Relaxed structures: Sc2InGaN4

A uniaxial stress strained Sc2InGaN4 along [0001]. Positive strain is tensile. Indices refer to the conventional cell of the ordered crystal (P3m1). The atoms and the rest of the lattice relaxed, so that the only stress is the imposed one.

Sc2InGaN4 (P3m1), relaxed in r2SCAN (VASP):
{"group": "P3m1", "cell": {"a": 3.464, "c": 10.768}, "sites": [["Ga", "1a", 0, 0, 0.5084], ["In", "1b", "1/3", "2/3", 0.2552], ["N", "1a", 0, 0, 0.1869], ["N", "1a", 0, 0, 0.6881], ["N", "1b", "1/3", "2/3", 0.4605], ["N", "1b", "1/3", "2/3", 0.9329], ["Sc", "1a", 0, 0, 0.9901], ["Sc", "1b", "1/3", "2/3", 0.7378]]}

Sc2InGaN4 (P3m1), relaxed in PBEsol (Quantum ESPRESSO):
{"group": "P3m1", "cell": {"a": 3.448, "c": 10.656}, "sites": [["Ga", "1a", 0, 0, 0.5087], ["In", "1b", "1/3", "2/3", 0.2541], ["N", "1a", 0, 0, 0.186], ["N", "1a", 0, 0, 0.6904], ["N", "1b", "1/3", "2/3", 0.4609], ["N", "1b", "1/3", "2/3", 0.9331], ["Sc", "1a", 0, 0, 0.9887], ["Sc", "1b", "1/3", "2/3", 0.738]]}

Sc2InGaN4 (P3m1), relaxed in optB88-vdW (VASP):
{"group": "P3m1", "cell": {"a": 3.473, "c": 10.825}, "sites": [["Ga", "1a", 0, 0, 0.5093], ["In", "1b", "1/3", "2/3", 0.2547], ["N", "1a", 0, 0, 0.1846], ["N", "1a", 0, 0, 0.6898], ["N", "1b", "1/3", "2/3", 0.4605], ["N", "1b", "1/3", "2/3", 0.9327], ["Sc", "1a", 0, 0, 0.9892], ["Sc", "1b", "1/3", "2/3", 0.7391]]}

Sc2InGaN4 (P3m1), -0.8% uniaxial strain along [0001], relaxed in r2SCAN (VASP):
{"group": "P3m1", "cell": {"a": 3.474, "c": 10.682}, "sites": [["Ga", "1a", 0, 0, 0.5084], ["In", "1b", "1/3", "2/3", 0.2544], ["N", "1a", 0, 0, 0.1872], ["N", "1a", 0, 0, 0.6894], ["N", "1b", "1/3", "2/3", 0.4614], ["N", "1b", "1/3", "2/3", 0.9333], ["Sc", "1a", 0, 0, 0.989], ["Sc", "1b", "1/3", "2/3", 0.737]]}

Sc2InGaN4 (P3m1), -0.8% uniaxial strain along [0001], relaxed in PBEsol (Quantum ESPRESSO):
{"group": "P3m1", "cell": {"a": 3.457, "c": 10.571}, "sites": [["Ga", "1a", 0, 0, 0.5087], ["In", "1b", "1/3", "2/3", 0.2533], ["N", "1a", 0, 0, 0.1864], ["N", "1a", 0, 0, 0.6918], ["N", "1b", "1/3", "2/3", 0.4618], ["N", "1b", "1/3", "2/3", 0.9335], ["Sc", "1a", 0, 0, 0.9875], ["Sc", "1b", "1/3", "2/3", 0.7372]]}

Sc2InGaN4 (P3m1), -0.8% uniaxial strain along [0001], relaxed in optB88-vdW (VASP):
{"group": "P3m1", "cell": {"a": 3.482, "c": 10.739}, "sites": [["Ga", "1a", 0, 0, 0.5093], ["In", "1b", "1/3", "2/3", 0.2539], ["N", "1a", 0, 0, 0.185], ["N", "1a", 0, 0, 0.691], ["N", "1b", "1/3", "2/3", 0.4613], ["N", "1b", "1/3", "2/3", 0.9331], ["Sc", "1a", 0, 0, 0.9881], ["Sc", "1b", "1/3", "2/3", 0.7383]]}

Sc2InGaN4 (P3m1), +0.8% uniaxial strain along [0001], relaxed in r2SCAN (VASP):
{"group": "P3m1", "cell": {"a": 3.455, "c": 10.855}, "sites": [["Ga", "1a", 0, 0, 0.5084], ["In", "1b", "1/3", "2/3", 0.256], ["N", "1a", 0, 0, 0.1866], ["N", "1a", 0, 0, 0.6869], ["N", "1b", "1/3", "2/3", 0.4597], ["N", "1b", "1/3", "2/3", 0.9326], ["Sc", "1a", 0, 0, 0.9912], ["Sc", "1b", "1/3", "2/3", 0.7386]]}

Sc2InGaN4 (P3m1), +0.8% uniaxial strain along [0001], relaxed in PBEsol (Quantum ESPRESSO):
{"group": "P3m1", "cell": {"a": 3.439, "c": 10.742}, "sites": [["Ga", "1a", 0, 0, 0.5087], ["In", "1b", "1/3", "2/3", 0.255], ["N", "1a", 0, 0, 0.1857], ["N", "1a", 0, 0, 0.6892], ["N", "1b", "1/3", "2/3", 0.46], ["N", "1b", "1/3", "2/3", 0.9328], ["Sc", "1a", 0, 0, 0.9898], ["Sc", "1b", "1/3", "2/3", 0.7389]]}

Sc2InGaN4 (P3m1), +0.8% uniaxial strain along [0001], relaxed in optB88-vdW (VASP):
{"group": "P3m1", "cell": {"a": 3.464, "c": 10.912}, "sites": [["Ga", "1a", 0, 0, 0.5093], ["In", "1b", "1/3", "2/3", 0.2555], ["N", "1a", 0, 0, 0.1843], ["N", "1a", 0, 0, 0.6887], ["N", "1b", "1/3", "2/3", 0.4597], ["N", "1b", "1/3", "2/3", 0.9324], ["Sc", "1a", 0, 0, 0.9903], ["Sc", "1b", "1/3", "2/3", 0.7398]]}

Sc2InGaN4 (P3m1), +1.6% uniaxial strain along [0001], relaxed in r2SCAN (VASP):
{"group": "P3m1", "cell": {"a": 3.446, "c": 10.941}, "sites": [["Ga", "1a", 0, 0, 0.5084], ["In", "1b", "1/3", "2/3", 0.2567], ["N", "1a", 0, 0, 0.1863], ["N", "1a", 0, 0, 0.6858], ["N", "1b", "1/3", "2/3", 0.459], ["N", "1b", "1/3", "2/3", 0.9323], ["Sc", "1a", 0, 0, 0.9923], ["Sc", "1b", "1/3", "2/3", 0.7393]]}

Sc2InGaN4 (P3m1), +1.6% uniaxial strain along [0001], relaxed in PBEsol (Quantum ESPRESSO):
{"group": "P3m1", "cell": {"a": 3.43, "c": 10.827}, "sites": [["Ga", "1a", 0, 0, 0.5087], ["In", "1b", "1/3", "2/3", 0.2557], ["N", "1a", 0, 0, 0.1853], ["N", "1a", 0, 0, 0.688], ["N", "1b", "1/3", "2/3", 0.4592], ["N", "1b", "1/3", "2/3", 0.9325], ["Sc", "1a", 0, 0, 0.9909], ["Sc", "1b", "1/3", "2/3", 0.7396]]}

Sc2InGaN4 (P3m1), +1.6% uniaxial strain along [0001], relaxed in optB88-vdW (VASP):
{"group": "P3m1", "cell": {"a": 3.455, "c": 10.998}, "sites": [["Ga", "1a", 0, 0, 0.5094], ["In", "1b", "1/3", "2/3", 0.2562], ["N", "1a", 0, 0, 0.1839], ["N", "1a", 0, 0, 0.6876], ["N", "1b", "1/3", "2/3", 0.459], ["N", "1b", "1/3", "2/3", 0.9321], ["Sc", "1a", 0, 0, 0.9913], ["Sc", "1b", "1/3", "2/3", 0.7406]]}

Sc2InGaN4 (P3m1), +1.6% uniaxial strain along [0001], other dimensions held, relaxed in r2SCAN (VASP):
{"group": "P3m1", "cell": {"a": 3.464, "c": 10.941}, "sites": [["Ga", "1a", 0, 0, 0.5085], ["In", "1b", "1/3", "2/3", 0.2563], ["N", "1a", 0, 0, 0.1864], ["N", "1a", 0, 0, 0.6864], ["N", "1b", "1/3", "2/3", 0.4592], ["N", "1b", "1/3", "2/3", 0.9324], ["Sc", "1a", 0, 0, 0.9918], ["Sc", "1b", "1/3", "2/3", 0.739]]}

Sc2InGaN4 (P3m1), +1.6% uniaxial strain along [0001], other dimensions held, relaxed in PBEsol (Quantum ESPRESSO):
{"group": "P3m1", "cell": {"a": 3.448, "c": 10.827}, "sites": [["Ga", "1a", 0, 0, 0.5089], ["In", "1b", "1/3", "2/3", 0.2552], ["N", "1a", 0, 0, 0.1854], ["N", "1a", 0, 0, 0.6886], ["N", "1b", "1/3", "2/3", 0.4595], ["N", "1b", "1/3", "2/3", 0.9326], ["Sc", "1a", 0, 0, 0.9904], ["Sc", "1b", "1/3", "2/3", 0.7393]]}

Sc2InGaN4 (P3m1), +1.6% uniaxial strain along [0001], other dimensions held, relaxed in optB88-vdW (VASP):
{"group": "P3m1", "cell": {"a": 3.473, "c": 10.998}, "sites": [["Ga", "1a", 0, 0, 0.5096], ["In", "1b", "1/3", "2/3", 0.2557], ["N", "1a", 0, 0, 0.184], ["N", "1a", 0, 0, 0.6882], ["N", "1b", "1/3", "2/3", 0.4592], ["N", "1b", "1/3", "2/3", 0.9322], ["Sc", "1a", 0, 0, 0.9908], ["Sc", "1b", "1/3", "2/3", 0.7403]]}
